Relaxed structures: RbInBr4

In RbInBr4, a fraction x of the Rb atoms was replaced by Ag. Every composition used one cell of 12 atoms with 2 of these sites, and the atoms and the lattice relaxed.

RbInBr4 (P21/c), relaxed in r2SCAN (VASP):
{"group": "P2_1/c", "cell": {"a": 8.022, "b": 7.271, "c": 7.266, "beta": 95.52}, "sites": [["Br", "4e", 0.103, 0.675, 0.193], ["Br", "4e", 0.3058, 0.1063, 0.0693], ["In", "2a", 0, 0, 0], ["Rb", "2d", 0.5, 0, 0.5]]}

RbAgIn2Br8 (P-1), relaxed in PBEsol (VASP):
{"group": "P-1", "cell": {"a": 6.826, "b": 7.314, "c": 7.613, "alpha": 101.62, "beta": 96.76, "gamma": 90.44}, "sites": [["Ag", "1f", 0.5, 0, 0.5], ["Br", "2i", 0.1504, 0.2993, 0.8941], ["Br", "2i", 0.1782, 0.0976, 0.3304], ["Br", "2i", 0.3092, 0.7908, 0.8669], ["Br", "2i", 0.4201, 0.6283, 0.3263], ["In", "1a", 0, 0, 0], ["In", "1e", 0.5, 0.5, 0], ["Rb", "1g", 0, 0.5, 0.5]]}

RbAgIn2Br8 (P-1), relaxed in PBEsol+D3(BJ) (SIESTA):
{"group": "P-1", "cell": {"a": 6.788, "b": 7.216, "c": 7.231, "alpha": 100.13, "beta": 90.94, "gamma": 94.69}, "sites": [["Ag", "1e", 0.5, 0.5, 0], ["Br", "2i", 0.1446, 0.89, 0.311], ["Br", "2i", 0.1627, 0.3443, 0.0941], ["Br", "2i", 0.3252, 0.8548, 0.8029], ["Br", "2i", 0.4071, 0.3366, 0.6332], ["In", "1a", 0, 0, 0], ["In", "1f", 0.5, 0, 0.5], ["Rb", "1g", 0, 0.5, 0.5]]}

AgInBr4 (P21/c), relaxed in PBEsol (VASP):
{"group": "P2_1/c", "cell": {"a": 7.897, "b": 6.382, "c": 7.681, "beta": 118.2}, "sites": [["Ag", "2d", 0.5, 0, 0.5], ["Br", "4e", 0.1673, 0.7387, 0.3195], ["Br", "4e", 0.3225, 0.2113, 0.1625], ["In", "2a", 0, 0, 0]]}

AgInBr4 (P21/c), relaxed in PBEsol+D3(BJ) (SIESTA):
{"group": "P2_1/c", "cell": {"a": 7.723, "b": 6.233, "c": 7.612, "beta": 117.26}, "sites": [["Ag", "2d", 0.5, 0, 0.5], ["Br", "4e", 0.176, 0.7195, 0.3073], ["Br", "4e", 0.3207, 0.227, 0.1635], ["In", "2a", 0, 0, 0]]}
